Relaxed structures: IrBiP

Films of IrBiP with (001) faces were cut to different thicknesses. Each has the bulk's composition, and bare surfaces. Indices refer to the conventional cell of the ordered crystal (P21/c). The in-plane lattice was held at the bulk's, and all atoms relaxed.

The (001) surface of IrBiP (P21/c), 5.9 Å film, relaxed in r2SCAN (VASP):
12
Lattice="6.4185 0 0 0 6.3152 0 0 0 17.1913" pbc="T T F"
Bi 5.825 0.832 6.362
P 2.615 2.244 6.882
Ir 0.636 3.218 7.07
Ir 3.351 0.269 7.537
P 1.231 5.417 7.485
Bi 4.478 4.051 7.567
Bi 0.469 2.264 9.625
P 3.716 0.898 9.706
Ir 1.596 6.047 9.655
Ir 4.312 3.097 10.121
P 2.332 4.071 10.31
Bi 5.541 5.484 10.829

The (001) surface of IrBiP (P21/c), 5.9 Å film, relaxed in PBEsol (VASP):
12
Lattice="6.3829 0 0 0 6.2869 0 0 0 17.1913" pbc="T T F"
Bi 5.797 0.821 6.476
P 2.595 2.212 6.881
Ir 0.624 3.197 7.066
Ir 3.332 0.238 7.547
P 1.244 5.357 7.482
Bi 4.447 4.01 7.559
Bi 0.473 2.277 9.632
Ir 1.588 6.049 9.644
P 3.675 0.929 9.709
Ir 4.296 3.09 10.126
P 2.325 4.075 10.311
Bi 5.506 5.465 10.715

The (001) surface of IrBiP (P21/c), 11.7 Å film, relaxed in r2SCAN (VASP):
24
Lattice="6.4185 0 0 0 6.3152 0 0 0 23.0559" pbc="T T F"
Bi 5.8 0.775 6.29
P 2.607 2.215 6.775
Ir 0.647 3.251 6.97
Ir 3.352 0.23 7.491
P 1.253 5.413 7.538
Bi 4.446 3.959 7.641
Bi 0.602 2.33 9.464
P 3.841 0.891 9.589
Ir 1.737 6.132 9.763
Ir 4.485 3.001 10.347
P 2.395 4.031 10.52
Bi 5.593 5.525 10.676
Bi 1.827 0.791 12.38
P 5.026 2.284 12.536
Ir 2.935 3.314 12.709
Ir 5.683 0.184 13.293
P 3.58 5.424 13.467
Bi 0.401 3.985 13.591
Bi 2.975 2.356 15.415
P 6.168 0.903 15.518
Ir 4.068 6.085 15.565
Ir 0.356 3.064 16.086
P 4.814 4.1 16.28
Bi 1.621 5.541 16.766

The (001) surface of IrBiP (P21/c), 11.7 Å film, relaxed in PBEsol (VASP):
24
Lattice="6.3829 0 0 0 6.2869 0 0 0 23.0559" pbc="T T F"
Bi 5.759 0.798 6.424
P 2.575 2.207 6.791
Ir 0.614 3.234 7
Ir 3.314 0.219 7.507
P 1.246 5.371 7.546
Bi 4.409 3.95 7.67
Bi 0.594 2.315 9.491
P 3.812 0.901 9.601
Ir 1.722 6.105 9.766
Ir 4.46 2.991 10.36
P 2.378 4.024 10.523
Bi 5.56 5.502 10.681
Bi 1.82 0.785 12.375
P 5.001 2.263 12.533
Ir 2.92 3.296 12.696
Ir 5.657 0.182 13.29
P 3.568 5.386 13.455
Bi 0.403 3.972 13.565
Bi 2.971 2.336 15.386
P 6.134 0.916 15.51
Ir 4.066 6.068 15.549
Ir 0.383 3.053 16.056
P 4.805 4.08 16.265
Bi 1.621 5.489 16.632
